Relaxed structures: LaPbAlNbO6

The Al and Nb atoms of LaPbAlNbO6 were arranged in different patterns on the sites that they share. All patterns used one cell of 20 atoms with 4 of these sites, and the atoms and the lattice relaxed.

LaPbAlNbO6 (I-4m2), relaxed in r2SCAN:
{"group": "I-4m2", "cell": {"a": 5.549, "c": 7.852}, "sites": [["Al", "2d", 0, 0.5, 0.75], ["La", "2b", 0, 0, 0.5], ["Nb", "2c", 0, 0.5, 0.25], ["O", "4f", 0, 0.5, 0.5079], ["O", "8h", 0.2421, 0.2579, 0.75], ["Pb", "2a", 0, 0, 0]]}

LaPbAlNbO6 (I-4m2), relaxed in PBE:
{"group": "I-4m2", "cell": {"a": 5.588, "c": 7.906}, "sites": [["Al", "2d", 0, 0.5, 0.75], ["La", "2b", 0, 0, 0.5], ["Nb", "2c", 0, 0.5, 0.25], ["O", "4f", 0, 0.5, 0.5073], ["O", "8h", 0.2427, 0.2573, 0.75], ["Pb", "2a", 0, 0, 0]]}

LaPbAlNbO6 (I-4m2), relaxed in r2SCAN+rVV10:
{"group": "I-4m2", "cell": {"a": 5.533, "c": 7.831}, "sites": [["Al", "2d", 0, 0.5, 0.75], ["La", "2b", 0, 0, 0.5], ["Nb", "2c", 0, 0.5, 0.25], ["O", "4f", 0, 0.5, 0.508], ["O", "8h", 0.242, 0.258, 0.75], ["Pb", "2a", 0, 0, 0]]}

LaPbAlNbO6 (P42/mmc), unstable to distortion according to a learned potential, relaxed in PBE:
{"group": "P4_2/mmc", "cell": {"a": 5.556, "c": 8.037}, "sites": [["Al", "2e", 0, 0, 0.25], ["La", "2c", 0, 0.5, 0], ["Nb", "2f", 0.5, 0.5, 0.25], ["O", "2a", 0, 0, 0], ["O", "2b", 0.5, 0.5, 0], ["O", "8n", 0.2422, 0.2422, 0.25], ["Pb", "2d", 0, 0.5, 0.5]]}

LaPbAlNbO6 (P42/mmc), unstable to distortion according to a learned potential, relaxed in r2SCAN+rVV10:
{"group": "P4_2/mmc", "cell": {"a": 5.502, "c": 7.963}, "sites": [["Al", "2e", 0, 0, 0.25], ["La", "2c", 0, 0.5, 0], ["Nb", "2f", 0.5, 0.5, 0.25], ["O", "2a", 0, 0, 0], ["O", "2b", 0.5, 0.5, 0], ["O", "8n", 0.2414, 0.2414, 0.25], ["Pb", "2d", 0, 0.5, 0.5]]}

LaPbAlNbO6 (P4/nmm), unstable to distortion according to a learned potential, relaxed in PBE:
{"group": "P4/nmm", "origin": 2, "cell": {"a": 5.606, "c": 7.936}, "sites": [["Al", "2a", 0.25, 0.75, 0], ["La", "2c", 0.25, 0.25, 0.7702], ["Nb", "2b", 0.25, 0.75, 0.5], ["O", "4d", 0, 0, 0], ["O", "4e", 0, 0, 0.5], ["O", "4f", 0.25, 0.75, 0.2379], ["Pb", "2c", 0.25, 0.25, 0.2219]]}

LaPbAlNbO6 (P4/nmm), unstable to distortion according to a learned potential, relaxed in r2SCAN+rVV10:
{"group": "P4/nmm", "origin": 2, "cell": {"a": 5.556, "c": 7.853}, "sites": [["Al", "2a", 0.25, 0.75, 0], ["La", "2c", 0.25, 0.25, 0.7677], ["Nb", "2b", 0.25, 0.75, 0.5], ["O", "4d", 0, 0, 0], ["O", "4e", 0, 0, 0.5], ["O", "4f", 0.25, 0.75, 0.2371], ["Pb", "2c", 0.25, 0.25, 0.2201]]}
